Computed properties of PtCuAl2 (P2/m)

PtCuAl2 was derived from NiCuAl2 (P2/m; itself made from Cu by substitution) by replacing Ni by Pt.

The geometry is from PBEsol (VASP, 500 eV cutoff) under symmetry constraints. Single-point runs followed with r2SCAN (GPAW). Values from the machine-learned potential MACE-MPA-0 follow a separate relaxation.

Computing times, on virtual CPUs of a shared server
Method | k-points | One run
PBEsol (VASP) | 9×13×8 | not given
r2SCAN (GPAW) | 9×13×8 | 4.2 min on 8 CPUs
MACE-MPA-0 | n/a | under 1 s on 1 CPU
One run is the wall time to compute the 4-atom cell from scratch, at fixed geometry with those k-points, plus any analysis of its bands, orbitals and charges, which differs between methods.

The density of states is a broadened average over interpolated bands, and can be 20% or more from the value at the Fermi level itself. The Fermi velocity is from interpolated bands, which at times puts it 10 to 20% too low.

The crystal is monoclinic (P2/m). Its primitive cell in extended XYZ format, in Å:
4
Lattice="4.4091 0 -0.0056 0 2.8272 0 -1.7461 0 4.4729" pbc="T T T"
Al 0 0 0
Al -0.873 1.414 2.236
Pt 2.205 1.414 -0.003
Cu 1.331 0 2.234

At 0 K, PBEsol finds no imaginary vibration at the zone centre.

Formation energy (eV/atom): PBEsol gives −0.488, MACE-MPA-0 gives −0.491
Volume per atom (Å³): PBEsol gives 13.93, MACE-MPA-0 gives 14.28
Bulk modulus (GPa): MACE-MPA-0 gives 150
Density of states at E_F (states/eV per atom): PBEsol gives 0.32, r2SCAN gives 0.30
Highest phonon at Γ (cm⁻¹): PBEsol gives 365, MACE-MPA-0 gives 307
Mean Fermi velocity (10⁵ m/s): PBEsol gives 7.4, r2SCAN gives 8.0

It has no band gap in PBEsol.